Crystal record: CuAgSc2S4 (P2221)

CuAgSc2S4 was modelled from CuInS2 (I-42d) by replacing In by Sc, then making a 2 + 2 superlattice of Cu and Ag (001) planes.

The geometry is from HSE06 (VASP, 500 eV cutoff) under symmetry constraints. Values from r2SCAN (VASP) and the machine-learned potential MACE-MPA-0 follow a separate relaxation.

Computing times, on virtual CPUs of a shared Intel Xeon server
Method | k-points | One run
HSE06 (VASP) | 2×2×1 | 5.2 min on 8 CPUs
r2SCAN (VASP) | 4×4×2 | 3.4 min on 16 CPUs
HSE12s (VASP) | 3×3×1 | 6.7 min on 12 CPUs
MACE-MPA-0 | n/a | under 1 s on 1 CPU
One run is the wall time to compute the 16-atom cell from scratch, at fixed geometry with those k-points, plus any analysis of its bands, orbitals and charges, which differs between methods. Semilocal runs correct the energies, forces and stresses of HSE06 (VASP) for a coarse k-mesh, and a single run's time leaves them out.

The formation energy's elemental references include the S8 molecule. Optical values are for the mean permittivity over polarisations, from direct transitions, broadened by 0.1 eV or more, and lack excitons, local fields and phonons. They have a k-mesh of their own (6×6×4), which can leave them a few per cent off. For HSE06 they come from its own bands, often on a coarser mesh. The onset of absorption is not the band gap. In tests on known crystals, it was typically 23% too low in PBEsol and 8% too low in r2SCAN, but 9% too high with the hybrid HSE06. The HSE06 k-mesh is coarse, which can put its gap about 0.1 eV off.

The crystal is orthorhombic (P2221). Its primitive cell in fractional coordinates:
a, b, c = 5.614, 5.583, 11.61 Å; α, β, γ = 90°, 90°, 90°
S 0.7641 0.75 0.625
S 0.2409 0.25 0.125
S 0.768 0.2521 0.8885
S 0.232 0.7521 0.3615
S 0.2359 0.25 0.625
S 0.7591 0.75 0.125
S 0.232 0.7479 0.8885
S 0.768 0.2479 0.3615
Ag 0.5 0 0.7591
Ag 0.5 0.5 0.4909
Cu 0 0.5 0.2409
Cu 0 0 0.0091
Sc 0 0.5 0.7551
Sc 0.5 0 0.2455
Sc 0.5 0.5 0.0045
Sc 0 0 0.4949

At 0 K, MACE-MPA-0 finds a vibration that is very soft or unstable.

Property | Method and value
Band gap (eV) | HSE06 gives 2.45, r2SCAN gives 1.43
Formation energy (eV/atom) | HSE06 gives −1.303, r2SCAN gives −1.318, MACE-MPA-0 gives −1.117
Volume per atom (Å³) | HSE06 gives 22.74, r2SCAN gives 22.43, MACE-MPA-0 gives 22.96
Onset of strong absorption (10 per μm), in eV | HSE06 gives 3.33, r2SCAN gives 2.26

In HSE06 the gap is indirect; the valence edge is mainly Cu d and S p; the conduction edge is mainly Sc d.